Relaxed structures: Ge11SiC4

One point defect at a time was put into Ge11SiC4: Ge vacancy (site 5 of 11); Ge vacancy (site 7 of 11); Si interstitial. The perfect cell has 48 atoms. Its lattice was held, and the atoms relaxed.

Ge11SiC4 (Pm), relaxed in r2SCAN:
{"group": "Pm", "cell": {"a": 8.476, "b": 3.574, "c": 8.747, "beta": 92.16}, "sites": [["C", "1a", 0.3841, 0, 0.0349], ["C", "1a", 0.7852, 0, 0.1079], ["C", "1b", 0.0405, 0.5, 0.9036], ["C", "1b", 0.6424, 0.5, 0.8226], ["Ge", "1a", 0.1358, 0, 0.4523], ["Ge", "1a", 0.1789, 0, 0.8925], ["Ge", "1a", 0.3207, 0, 0.6603], ["Ge", "1a", 0.6054, 0, 0.9459], ["Ge", "1a", 0.7154, 0, 0.3247], ["Ge", "1a", 0.8834, 0, 0.5563], ["Ge", "1b", 0.1236, 0.5, 0.2797], ["Ge", "1b", 0.3686, 0.5, 0.1565], ["Ge", "1b", 0.5478, 0.5, 0.3808], ["Ge", "1b", 0.8628, 0.5, 0.7389], ["Ge", "1b", 0.9113, 0.5, 0.0907], ["Si", "1b", 0.4939, 0.5, 0.6523]]}

Ge11SiC4 (Pm), relaxed in PBEsol:
{"group": "Pm", "cell": {"a": 8.438, "b": 3.562, "c": 8.753, "beta": 92.04}, "sites": [["C", "1a", 0.384, 0, 0.0339], ["C", "1a", 0.7839, 0, 0.1068], ["C", "1b", 0.0417, 0.5, 0.9051], ["C", "1b", 0.6441, 0.5, 0.8242], ["Ge", "1a", 0.1385, 0, 0.4524], ["Ge", "1a", 0.178, 0, 0.894], ["Ge", "1a", 0.3218, 0, 0.6621], ["Ge", "1a", 0.605, 0, 0.9449], ["Ge", "1a", 0.7152, 0, 0.3231], ["Ge", "1a", 0.8831, 0, 0.5552], ["Ge", "1b", 0.1216, 0.5, 0.2785], ["Ge", "1b", 0.368, 0.5, 0.1544], ["Ge", "1b", 0.5451, 0.5, 0.3816], ["Ge", "1b", 0.8646, 0.5, 0.7402], ["Ge", "1b", 0.9085, 0.5, 0.0899], ["Si", "1b", 0.497, 0.5, 0.6535]]}

A neutral Ge vacancy (site 5 of 11) in Ge11SiC4 (Pm), 48-atom cell, relaxed in r2SCAN:
47
Lattice="-8.4763 0 -0.0378 0.3684 0 -8.7392 0 -10.7221 0" pbc="T T T"
Ge -4.742 -7.182 -8.26
Ge -4.742 -3.541 -8.26
Ge -4.736 0 -8.255
C 0.02 -8.943 -7.859
C 0.029 -5.361 -7.864
C 0.02 -1.779 -7.859
Ge -1.146 -7.168 -7.76
Ge -1.146 -3.554 -7.76
Ge -1.212 0 -7.728
C -5.096 -5.361 -7.171
C -5.087 -8.995 -7.134
C -5.087 -1.727 -7.134
Ge -7.032 -9.055 -6.42
Ge -7.008 -5.361 -6.445
Ge -7.032 -1.667 -6.42
Si -3.829 -9.048 -5.678
Ge -2.435 -7.18 -5.723
Si -3.885 -5.361 -5.677
Ge -2.435 -3.542 -5.723
Si -3.829 -1.674 -5.678
Ge -2.122 0 -5.479
Ge -7.261 -7.193 -4.879
Ge -7.261 -3.529 -4.879
Ge -7.86 0 -4.648
Ge -0.948 -7.327 -3.883
Ge -0.948 -3.395 -3.883
Ge -4.499 -8.99 -3.35
Ge -4.462 -5.361 -3.32
Ge -4.499 -1.732 -3.35
Ge -5.917 -7.161 -2.851
Ge -5.917 -3.561 -2.851
Ge -6.064 0 -2.859
Ge -0.849 -9.376 -2.532
Ge -0.887 -5.361 -2.474
Ge -0.849 -1.347 -2.532
Ge -2.988 -9 -1.408
Ge -2.993 -5.361 -1.361
Ge -2.988 -1.722 -1.408
C -6.593 -7.164 -0.949
C -6.593 -3.559 -0.949
C -6.567 0 -0.91
Ge -7.697 -8.959 -0.797
Ge -7.667 -5.361 -0.797
Ge -7.697 -1.763 -0.797
C -3.177 -7.17 -0.31
C -3.177 -3.552 -0.31
C -3.22 0 -0.284

A neutral Ge vacancy (site 5 of 11) in Ge11SiC4 (Pm), 48-atom cell, relaxed in PBEsol:
47
Lattice="-8.4381 0 -0.0458 0.3585 0 -8.7461 0 -10.6848 0" pbc="T T T"
Ge -4.721 -7.158 -8.273
Ge -4.721 -3.526 -8.273
Ge -4.711 0 -8.281
C -0.004 -8.925 -7.875
C 0.014 -5.342 -7.875
C -0.004 -1.76 -7.875
Ge -1.139 -7.145 -7.772
Ge -1.139 -3.54 -7.772
Ge -1.223 0 -7.708
C -5.079 -8.96 -7.178
C -5.086 -5.342 -7.207
C -5.079 -1.725 -7.178
Ge -7.01 -9.095 -6.465
Ge -6.988 -5.342 -6.467
Ge -7.01 -1.589 -6.465
Si -3.863 -9.064 -5.707
Ge -2.449 -7.179 -5.739
Si -3.903 -5.342 -5.699
Ge -2.449 -3.505 -5.739
Si -3.863 -1.621 -5.707
Ge -2.105 0 -5.383
Ge -7.232 -7.208 -4.9
Ge -7.232 -3.477 -4.9
Ge -7.918 0 -4.521
Ge -0.97 -7.286 -3.89
Ge -0.97 -3.399 -3.89
Ge -4.445 -8.966 -3.359
Ge -4.445 -1.719 -3.359
Ge -4.435 -5.342 -3.335
Ge -5.898 -7.148 -2.85
Ge -5.898 -3.537 -2.85
Ge -6.04 0 -2.847
Ge -0.818 -9.322 -2.558
Ge -0.818 -1.362 -2.558
Ge -0.861 -5.342 -2.477
Ge -2.952 -8.968 -1.402
Ge -2.972 -5.342 -1.354
Ge -2.952 -1.717 -1.402
C -6.555 -7.14 -0.947
C -6.555 -3.545 -0.947
C -6.53 0 -0.904
Ge -7.651 -8.927 -0.805
Ge -7.612 -5.342 -0.796
Ge -7.651 -1.758 -0.805
C -3.152 -7.147 -0.312
C -3.152 -3.537 -0.312
C -3.186 0 -0.278

A neutral Ge vacancy (site 7 of 11) in Ge11SiC4 (Pm), 48-atom cell, relaxed in r2SCAN:
47
Lattice="-8.4763 0 -0.0378 0.3684 0 -8.7392 0 -10.7221 0" pbc="T T T"
Ge -4.773 -7.182 -8.298
Ge -4.773 -3.54 -8.298
Ge -4.767 0 -8.294
C -0.01 -8.944 -7.899
C -0.001 -5.361 -7.901
C -0.01 -1.778 -7.899
Ge -1.175 -7.168 -7.801
Ge -1.175 -3.554 -7.801
Ge -1.241 0 -7.771
C -5.118 -8.997 -7.174
C -5.126 -5.361 -7.212
C -5.118 -1.725 -7.174
Ge -7.065 -9.063 -6.458
Ge -7.038 -5.361 -6.482
Ge -7.065 -1.659 -6.458
Ge -2.467 -7.181 -5.765
Ge -2.467 -3.541 -5.765
Si -3.862 -9.048 -5.716
Si -3.915 -5.361 -5.719
Si -3.862 -1.674 -5.716
Ge -2.155 0 -5.523
Ge -7.294 -7.196 -4.918
Ge -7.294 -3.526 -4.918
Ge -7.92 0 -4.667
Ge -0.982 -7.319 -3.921
Ge -0.982 -3.403 -3.921
Ge -4.531 -8.99 -3.389
Ge -4.49 -5.361 -3.361
Ge -4.531 -1.732 -3.389
Ge -5.948 -7.159 -2.891
Ge -5.948 -3.563 -2.891
Ge -6.1 0 -2.9
Ge -0.877 -9.368 -2.575
Ge -0.877 -1.354 -2.575
Ge -0.914 -5.361 -2.506
Ge -3.018 -9.001 -1.448
Ge -3.024 -5.361 -1.398
Ge -3.018 -1.721 -1.448
C -6.622 -7.164 -0.988
C -6.622 -3.558 -0.988
C -6.597 0 -0.949
Ge -7.726 -8.959 -0.837
Ge -7.694 -5.361 -0.832
Ge -7.726 -1.764 -0.837
C -3.208 -7.171 -0.349
C -3.208 -3.551 -0.349
C -3.25 0 -0.324

A neutral Ge vacancy (site 7 of 11) in Ge11SiC4 (Pm), 48-atom cell, relaxed in PBEsol:
47
Lattice="-8.4381 0 -0.0458 0.3585 0 -8.7461 0 -10.6848 0" pbc="T T T"
Ge -4.752 -7.159 -8.312
Ge -4.752 -3.526 -8.312
Ge -4.742 0 -8.32
C -0.036 -8.925 -7.915
C -0.017 -5.342 -7.914
C -0.036 -1.759 -7.915
Ge -1.17 -7.145 -7.812
Ge -1.17 -3.539 -7.812
Ge -1.255 0 -7.749
C -5.109 -8.96 -7.218
C -5.117 -5.342 -7.246
C -5.109 -1.725 -7.218
Ge -7.042 -9.101 -6.505
Ge -7.019 -5.342 -6.505
Ge -7.042 -1.584 -6.505
Ge -2.48 -7.179 -5.779
Ge -2.48 -3.506 -5.779
Si -3.895 -9.063 -5.746
Si -3.934 -5.342 -5.739
Si -3.895 -1.621 -5.746
Ge -2.138 0 -5.425
Ge -7.263 -7.211 -4.941
Ge -7.263 -3.474 -4.941
Ge -7.959 0 -4.55
Ge -1.002 -7.282 -3.93
Ge -1.002 -3.403 -3.93
Ge -4.477 -8.966 -3.399
Ge -4.466 -5.342 -3.375
Ge -4.477 -1.719 -3.399
Ge -5.93 -7.148 -2.89
Ge -5.93 -3.537 -2.89
Ge -6.073 0 -2.885
Ge -0.848 -9.318 -2.598
Ge -0.848 -1.367 -2.598
Ge -0.891 -5.342 -2.512
Ge -2.984 -8.968 -1.443
Ge -3.004 -5.342 -1.394
Ge -2.984 -1.716 -1.443
C -6.585 -7.14 -0.986
C -6.585 -3.545 -0.986
C -6.561 0 -0.942
Ge -7.682 -8.927 -0.843
Ge -7.641 -5.342 -0.834
Ge -7.682 -1.758 -0.843
C -3.182 -7.148 -0.352
C -3.182 -3.537 -0.352
C -3.217 0 -0.318

A neutral Si interstitial in Ge11SiC4 (Pm), 48-atom cell, relaxed in r2SCAN:
49
Lattice="-8.4763 0 -0.0378 0.3684 0 -8.7392 0 -10.7221 0" pbc="T T T"
C -0.561 -2.365 -8.681
Ge -4.781 -7.15 -8.306
Ge -4.792 -3.64 -8.323
Ge -4.77 -0.001 -8.288
Ge -1.31 -3.98 -7.961
C -0.031 -8.773 -7.885
C -0.008 -5.495 -7.907
Ge -1.193 -7.134 -7.801
Ge -1.393 -10.24 -7.69
C -5.176 -8.884 -7.213
C -5.162 -5.383 -7.22
C -4.945 -1.809 -7.239
Si -0.335 -1.493 -7.127
Ge -7.057 -8.869 -6.49
Ge -7.051 -5.356 -6.488
Ge -6.683 -1.723 -6.281
Ge -2.37 -3.542 -5.858
Ge -2.504 -7.093 -5.776
Ge -2.624 -10.483 -5.697
Si -3.951 -5.291 -5.743
Si -3.812 -1.744 -5.709
Si -4.106 -8.77 -5.632
Ge -7.336 -7.114 -4.883
Ge -7.17 -3.574 -4.857
Ge -7.116 -10.623 -4.825
Ge -0.902 -10.621 -4.139
Ge -0.912 -3.609 -4.041
Ge -1.022 -7.134 -3.942
Ge -4.517 -5.424 -3.421
Ge -4.591 -8.912 -3.293
Ge -4.268 -1.798 -3.245
Ge -6.02 -7.142 -2.86
Ge -5.824 -3.566 -2.845
Ge -5.887 -0.089 -2.758
Ge -0.905 -1.712 -2.718
Ge -0.922 -8.963 -2.477
Ge -0.941 -5.332 -2.457
Ge -3.095 -5.458 -1.475
Ge -3.049 -8.929 -1.427
Ge -2.625 -1.844 -1.063
C -6.632 -7.157 -0.967
C -6.603 -3.656 -0.992
Ge -7.748 -1.959 -1.001
C -6.667 -0.046 -0.897
Ge -7.721 -8.944 -0.81
Ge -7.705 -5.414 -0.834
C -3.347 -3.795 -0.374
C -3.24 -10.631 -0.297
C -3.233 -7.176 -0.348

A neutral Si interstitial in Ge11SiC4 (Pm), 48-atom cell, relaxed in PBEsol:
49
Lattice="-8.4381 0 -0.0458 0.3585 0 -8.7461 0 -10.6848 0" pbc="T T T"
C -0.551 -2.308 -8.622
Ge -4.76 -7.13 -8.321
Ge -4.772 -3.625 -8.332
Ge -4.754 -0.002 -8.292
Ge -1.292 -3.98 -8.006
C -0.053 -8.758 -7.923
C -0.01 -5.488 -7.923
Ge -1.197 -7.118 -7.832
Ge -1.407 -10.207 -7.69
C -5.177 -8.862 -7.253
C -5.145 -5.368 -7.253
C -4.941 -1.815 -7.286
Si -0.454 -1.53 -6.969
Ge -7.059 -8.866 -6.539
Ge -7.025 -5.355 -6.512
Ge -6.664 -1.757 -6.3
Ge -2.316 -3.414 -5.903
Ge -2.51 -7.008 -5.801
Si -3.949 -5.182 -5.78
Ge -2.689 -10.349 -5.703
Si -3.864 -1.68 -5.731
Si -4.187 -8.635 -5.638
Ge -7.299 -7.123 -4.905
Ge -7.043 -10.602 -4.835
Ge -7.111 -3.592 -4.839
Ge -0.911 -10.647 -4.216
Ge -1.041 -7.142 -3.957
Ge -0.919 -3.624 -4.045
Ge -4.483 -5.409 -3.455
Ge -4.574 -8.896 -3.296
Ge -4.164 -1.797 -3.267
Ge -6.007 -7.118 -2.859
Ge -5.78 -3.535 -2.816
Ge -0.891 -1.725 -2.704
Ge -5.853 -0.137 -2.736
Ge -0.895 -8.996 -2.511
Ge -0.917 -5.344 -2.453
Ge -3.08 -5.448 -1.484
Ge -3.021 -8.915 -1.43
C -6.594 -7.13 -0.966
C -6.571 -3.63 -0.982
Ge -7.708 -1.922 -0.957
Ge -2.586 -1.833 -1.001
C -6.633 -0.048 -0.887
Ge -7.669 -8.915 -0.83
Ge -7.644 -5.389 -0.836
C -3.215 -7.161 -0.359
C -3.324 -3.775 -0.39
C -3.229 -10.608 -0.296
